Relaxed structures: LaVO4

Superlattices of LaVO4 and LuVO4 were built with (110) interfaces. Each has n planes of La and then n of Lu, and n was varied. Each stands free: its atoms and lattice relaxed, so the two kinds of layer share one in-plane lattice. The two pure crystals are given unstrained, in the same structure.

LaVO4 (I41/amd), relaxed in r2SCAN (VASP):
{"group": "I4_1/amd", "origin": 2, "cell": {"a": 7.462, "c": 6.549}, "sites": [["La", "4b", 0, 0.25, 0.375], ["O", "16h", 0, 0.0725, 0.7084], ["V", "4a", 0, 0.25, 0.875]]}

LaLuV2O8 (I-4m2), 1 + 1 superlattice, relaxed in r2SCAN (VASP):
{"group": "I-4m2", "cell": {"a": 7.251, "c": 6.389}, "sites": [["La", "2a", 0, 0, 0], ["Lu", "2c", 0, 0.5, 0.25], ["O", "8i", 0, 0.1878, 0.3357], ["O", "8i", 0, 0.3238, 0.928], ["V", "2b", 0, 0, 0.5], ["V", "2d", 0, 0.5, 0.75]]}

LaLuV2O8 (I-4m2), 1 + 1 superlattice, relaxed in PBEsol (VASP):
{"group": "I-4m2", "cell": {"a": 7.226, "c": 6.342}, "sites": [["La", "2a", 0, 0, 0], ["Lu", "2c", 0, 0.5, 0.25], ["O", "8i", 0, 0.1882, 0.3346], ["O", "8i", 0, 0.3232, 0.9291], ["V", "2b", 0, 0, 0.5], ["V", "2d", 0, 0.5, 0.75]]}

LaLuV2O8 (P2/c), 2 + 2 superlattice, relaxed in PBEsol (VASP):
{"group": "P2/c", "cell": {"a": 5.956, "b": 10.29, "c": 5.991, "beta": 115.66}, "sites": [["La", "2e", 0, 0.1312, 0.25], ["Lu", "2f", 0.5, 0.3793, 0.25], ["O", "4g", 0.0912, 0.2951, 0.0142], ["O", "4g", 0.2399, 0.0451, 0.6726], ["O", "4g", 0.2673, 0.4747, 0.826], ["O", "4g", 0.4274, 0.228, 0.4863], ["V", "2e", 0, 0.3862, 0.75], ["V", "2f", 0.5, 0.1383, 0.75]]}

LuVO4 (I41/amd), relaxed in r2SCAN (VASP):
{"group": "I4_1/amd", "origin": 2, "cell": {"a": 7.033, "c": 6.23}, "sites": [["Lu", "4b", 0, 0.25, 0.375], ["O", "16h", 0, 0.0631, 0.6994], ["V", "4a", 0, 0.25, 0.875]]}
